Relaxed structures: K2PdS2

The crystal structure of K2PdS2 was changed from Immm to Cmc21 or Pbam. The composition was held, and the atoms and the lattice relaxed within each structure's symmetry.

K2PdS2 (Immm), relaxed in r2SCAN (VASP):
{"group": "Immm", "cell": {"a": 3.614, "b": 7.141, "c": 9.373}, "sites": [["K", "4i", 0, 0, 0.3085], ["Pd", "2b", 0, 0.5, 0.5], ["S", "4g", 0, 0.217, 0]]}

K2PdS2 (Immm), relaxed in PBEsol (VASP):
{"group": "Immm", "cell": {"a": 3.6, "b": 7.012, "c": 9.347}, "sites": [["K", "4i", 0, 0, 0.3082], ["Pd", "2b", 0, 0.5, 0.5], ["S", "4g", 0, 0.2168, 0]]}

K2PdS2 (Immm), relaxed in LDA (GPAW):
{"group": "Immm", "cell": {"a": 3.56, "b": 6.88, "c": 9.115}, "sites": [["K", "4i", 0, 0, 0.3087], ["Pd", "2b", 0, 0.5, 0.5], ["S", "4g", 0, 0.2198, 0]]}

K2PdS2 (Immm), relaxed in OFR2 (VASP):
{"group": "Immm", "cell": {"a": 3.6, "b": 7.035, "c": 9.283}, "sites": [["K", "4i", 0, 0, 0.308], ["Pd", "2b", 0, 0.5, 0.5], ["S", "4g", 0, 0.2192, 0]]}

K2PdS2 (Cmc21), relaxed in r2SCAN (VASP):
{"group": "Cmc2_1", "cell": {"a": 3.625, "b": 11.578, "c": 11.876}, "sites": [["K", "4a", 0, 0.0755, 0.9996], ["K", "4a", 0, 0.3274, 0.7935], ["Pd", "4a", 0, 0.3714, 0.1315], ["S", "4a", 0, 0.0508, 0.7372], ["S", "4a", 0, 0.2048, 0.5247]]}

K2PdS2 (Cmc21), relaxed in OFR2 (VASP):
{"group": "Cmc2_1", "cell": {"a": 3.61, "b": 11.444, "c": 11.732}, "sites": [["K", "4a", 0, 0.076, 0.0004], ["K", "4a", 0, 0.3281, 0.7934], ["Pd", "4a", 0, 0.371, 0.1313], ["S", "4a", 0, 0.0512, 0.7381], ["S", "4a", 0, 0.2049, 0.5233]]}

K2PdS2 (Pbam), relaxed in PBEsol (VASP):
{"group": "Pbam", "cell": {"a": 6.816, "b": 9.92, "c": 3.536}, "sites": [["K", "4g", 0.0761, 0.332, 0], ["Pd", "2a", 0, 0, 0], ["S", "4h", 0.2028, 0.0702, 0.5]]}

K2PdS2 (Pbam), relaxed in LDA (GPAW):
{"group": "Pbam", "cell": {"a": 6.672, "b": 9.691, "c": 3.497}, "sites": [["K", "4g", 0.0747, 0.3329, 0], ["Pd", "2a", 0, 0, 0], ["S", "4h", 0.2056, 0.0721, 0.5]]}

K2PdS2 (Pbam), relaxed in OFR2 (VASP):
{"group": "Pbam", "cell": {"a": 6.823, "b": 9.859, "c": 3.533}, "sites": [["K", "4g", 0.0769, 0.3325, 0], ["Pd", "2a", 0, 0, 0], ["S", "4h", 0.2057, 0.0715, 0.5]]}
